Monoclinic Y4Zr2As5P from first principles

Y4Zr2As5P was modelled from Y2HfP3 (P-3m1) by replacing 83.3% of the P by As in an ordered pattern, then replacing Hf by Zr.

r2SCAN: meta-GGA DFT (VASP), gave the structure
PBEsol: plane-wave DFT (VASP), relaxed for itself
MACE-MPA-0: machine-learned potential, relaxed for itself

Computing times, on virtual CPUs of a shared Intel Xeon server
Method | k-points | One run
r2SCAN (VASP) | 8×5×8 | not given
r2SCAN (GPAW) | 8×5×8 | 39 min on 8 CPUs
PBEsol (VASP) | 8×5×8 | not given
MACE-MPA-0 | n/a | under 1 s on 1 CPU
One run is the wall time to compute the 12-atom cell from scratch, at fixed geometry with those k-points, plus any analysis of its bands, orbitals and charges, which differs between methods.

The formation energy's elemental references include orthorhombic P. The density of states is a broadened average over interpolated bands, and can be 20% or more from the value at the Fermi level itself.

Monoclinic, Cm (No. 8), with a = 20.890 Å, b = 3.993 Å, c = 6.913 Å, β = 109.3°
As 2a (0.2487, 0, 0.249), 2a (0.7501, 0, 0.750), 2a (0.4224, 0, 0.089), 2a (0.9243, 0, 0.591), 2a (0.5775, 0, 0.911)
P 2a (0.0770, 0, 0.410)
Y 2a (0.1630, 0, 0.825), 2a (0.6616, 0, 0.332), 2a (0.8350, 0, 0.171), 2a (0.3360, 0, 0.667)
Zr 2a (0.0017, 0, 0.009), 2a (0.5026, 0, 0.496)

Formation energy (eV/atom): r2SCAN gives −1.678, PBEsol gives −1.477, MACE-MPA-0 gives −1.428
Volume per atom (Å³): r2SCAN gives 22.67, PBEsol gives 21.90, MACE-MPA-0 gives 22.70
Bulk modulus (GPa): MACE-MPA-0 gives 91
Density of states within 0.4 eV of E_F (states/eV per atom): r2SCAN gives 0.28, PBEsol gives 0.30

It has no band gap in r2SCAN.

At 0 K, MACE-MPA-0 finds no imaginary vibration in a supercell of 48 atoms.